Relaxed structures: CO2

The crystal structure of CO2 was changed from P6222 to P3121, anatase or rutile. The composition was held, and the atoms and the lattice relaxed within each structure's symmetry.

CO2 (P6222), unstable to distortion according to a learned potential, relaxed in r2SCAN+D3(BJ)-ATM (our DFT code):
{"group": "P6_222", "cell": {"a": 4.241, "c": 4.621}, "sites": [["C", "3c", 0, 0.5, "2/3"], ["O", "6j", 0.1899, 0.3798, 0.5]]}

CO2 (P3121), relaxed in r2SCAN (our DFT code):
{"group": "P3_121", "cell": {"a": 4.019, "c": 4.579}, "sites": [["C", "3a", 0, 0.4636, "2/3"], ["O", "6c", 0.1055, 0.7131, 0.4293]]}

CO2 (P3121), relaxed in r2SCAN+D3(BJ)-ATM (our DFT code):
{"group": "P3_121", "cell": {"a": 4.012, "c": 4.574}, "sites": [["C", "3a", 0, 0.4632, "2/3"], ["O", "6c", 0.1049, 0.7128, 0.429]]}

CO2 (P3121), relaxed in LDA (CP2K):
{"group": "P3_121", "cell": {"a": 3.99, "c": 4.558}, "sites": [["C", "3a", 0, 0.4617, "2/3"], ["O", "6c", 0.1025, 0.711, 0.428]]}

CO2 (P42/mnm), unstable to distortion according to a learned potential, relaxed in r2SCAN (our DFT code) (doubtful):
{"group": "P4_2/mnm", "cell": {"a": 5.084, "c": 2.135}, "sites": [["C", "2a", 0, 0, 0], ["O", "4f", 0.1381, 0.8619, 0.5]]}

CO2 (P42/mnm), unstable to distortion according to a learned potential, relaxed in r2SCAN+D3(BJ)-ATM (our DFT code):
{"group": "P4_2/mnm", "cell": {"a": 5.034, "c": 2.134}, "sites": [["C", "2a", 0, 0, 0], ["O", "4f", 0.1393, 0.8607, 0.5]]}

CO2 (P42/mnm), unstable to distortion according to a learned potential, relaxed in LDA (CP2K):
{"group": "P4_2/mnm", "cell": {"a": 4.813, "c": 2.133}, "sites": [["C", "2a", 0, 0, 0], ["O", "4f", 0.1451, 0.8549, 0.5]]}
